Relaxed structures: In2Ga2As3Sb

Biaxial strain was applied to In2Ga2As3Sb in the (001) plane. Positive strain is tensile. Indices refer to the conventional cell of the ordered crystal (Pm). The atoms and the rest of the lattice relaxed, so that the only stress is the imposed one.

In2Ga2As3Sb (Pm), relaxed in PBEsol (Quantum ESPRESSO):
{"group": "Pm", "cell": {"a": 5.956, "b": 4.218, "c": 8.517, "beta": 90.09}, "sites": [["As", "1a", 0.0174, 0, 0.9875], ["As", "1b", 0.4797, 0.5, 0.2313], ["As", "1b", 0.516, 0.5, 0.7712], ["Ga", "1a", 0.7446, 0, 0.7711], ["Ga", "1b", 0.2449, 0.5, 0.9922], ["In", "1a", 0.7417, 0, 0.2281], ["In", "1b", 0.2773, 0.5, 0.508], ["Sb", "1a", 0.9784, 0, 0.5106]]}

In2Ga2As3Sb (Pm), +1% biaxial strain in the (001) plane, relaxed in PBEsol (Quantum ESPRESSO):
{"group": "Pm", "cell": {"a": 6.016, "b": 4.26, "c": 8.467, "beta": 90.09}, "sites": [["As", "1a", 0.018, 0, 0.9877], ["As", "1b", 0.4812, 0.5, 0.2312], ["As", "1b", 0.5169, 0.5, 0.7712], ["Ga", "1a", 0.744, 0, 0.7712], ["Ga", "1b", 0.2443, 0.5, 0.9921], ["In", "1a", 0.74, 0, 0.2281], ["In", "1b", 0.2753, 0.5, 0.508], ["Sb", "1a", 0.9802, 0, 0.5105]]}

In2Ga2As3Sb (Pm), +2% biaxial strain in the (001) plane, relaxed in PBEsol (Quantum ESPRESSO):
{"group": "Pm", "cell": {"a": 6.076, "b": 4.302, "c": 8.421, "beta": 90.09}, "sites": [["As", "1a", 0.0184, 0, 0.988], ["As", "1b", 0.4825, 0.5, 0.2311], ["As", "1b", 0.5177, 0.5, 0.771], ["Ga", "1a", 0.7437, 0, 0.7712], ["Ga", "1b", 0.2438, 0.5, 0.9919], ["In", "1a", 0.7384, 0, 0.2282], ["In", "1b", 0.2735, 0.5, 0.5081], ["Sb", "1a", 0.9819, 0, 0.5104]]}

In2Ga2As3Sb (Pm), +3% biaxial strain in the (001) plane, relaxed in PBEsol (Quantum ESPRESSO):
{"group": "Pm", "cell": {"a": 6.135, "b": 4.344, "c": 8.372, "beta": 90.07}, "sites": [["As", "1a", 0.019, 0, 0.9882], ["As", "1b", 0.4839, 0.5, 0.2312], ["As", "1b", 0.5185, 0.5, 0.7709], ["Ga", "1a", 0.7433, 0, 0.7712], ["Ga", "1b", 0.2436, 0.5, 0.9919], ["In", "1a", 0.7367, 0, 0.2282], ["In", "1b", 0.2712, 0.5, 0.5082], ["Sb", "1a", 0.9839, 0, 0.5102]]}

In2Ga2As3Sb (Pm), +3% biaxial strain in the (001) plane, other dimensions held, relaxed in PBEsol (Quantum ESPRESSO):
{"group": "Pm", "cell": {"a": 6.135, "b": 4.344, "c": 8.517, "beta": 90.1}, "sites": [["As", "1a", 0.0174, 0, 0.9884], ["As", "1b", 0.4828, 0.5, 0.2314], ["As", "1b", 0.517, 0.5, 0.7703], ["Ga", "1a", 0.7446, 0, 0.7711], ["Ga", "1b", 0.245, 0.5, 0.9921], ["In", "1a", 0.7384, 0, 0.2286], ["In", "1b", 0.2726, 0.5, 0.5077], ["Sb", "1a", 0.9822, 0, 0.5103]]}
